Relaxed structures: ZnS

In ZnS, one Zn atom in 16 (site 3 of 4) was replaced by Ga or Ag. All runs used one cell of 32 atoms, in which the atoms and the lattice relaxed.

Ga substituting for Zn (site 3 of 4) in ZnS (R3m), 1 in 16, spin-polarized, relaxed in PBEsol (VASP):
{"group": "R3m", "cell": {"a": 7.608, "c": 37.35}, "sites": [["Ga", "3a", 0, 0, 0.917], ["S", "3a", 0, 0, 0.02], ["S", "3a", 0, 0, 0.4376], ["S", "3a", 0, 0, 0.6043], ["S", "3a", 0, 0, 0.8512], ["S", "9b", 0.1667, 0.3334, 0.1873], ["S", "9b", 0.1674, 0.3348, 0.3549], ["S", "9b", 0.1678, 0.3357, 0.7704], ["S", "9b", 0.173, 0.346, 0.9386], ["Zn", "3a", 0, 0, 0.0822], ["Zn", "3a", 0, 0, 0.4997], ["Zn", "3a", 0, 0, 0.667], ["Zn", "9b", 0.167, 0.3341, 0.4171], ["Zn", "9b", 0.1673, 0.3347, 0.2495], ["Zn", "9b", 0.1682, 0.3363, 0.8325], ["Zn", "9b", 0.1687, 0.3373, 0.0009]]}

Ag substituting for Zn (site 3 of 4) in ZnS (R3m), 1 in 16, spin-polarized, relaxed in PBEsol (VASP):
{"group": "R3m", "cell": {"a": 7.574, "c": 37.492}, "sites": [["Ag", "3a", 0, 0, 0.5847], ["S", "3a", 0, 0, 0.0619], ["S", "3a", 0, 0, 0.48], ["S", "3a", 0, 0, 0.6498], ["S", "3a", 0, 0, 0.8956], ["S", "9b", 0.0013, 0.5006, 0.4781], ["S", "9b", 0.0032, 0.5016, 0.063], ["S", "9b", 0.0122, 0.5061, 0.8943], ["S", "9b", 0.1671, 0.3341, 0.9791], ["Zn", "3a", 0, 0, 0.4182], ["Zn", "3a", 0, 0, 0.8332], ["Zn", "3a", 0, 0, 0.9998], ["Zn", "9b", 0.0005, 0.5002, 0.4161], ["Zn", "9b", 0.0014, 0.5007, 0.001], ["Zn", "9b", 0.0038, 0.5019, 0.8327], ["Zn", "9b", 0.1669, 0.3339, 0.917]]}
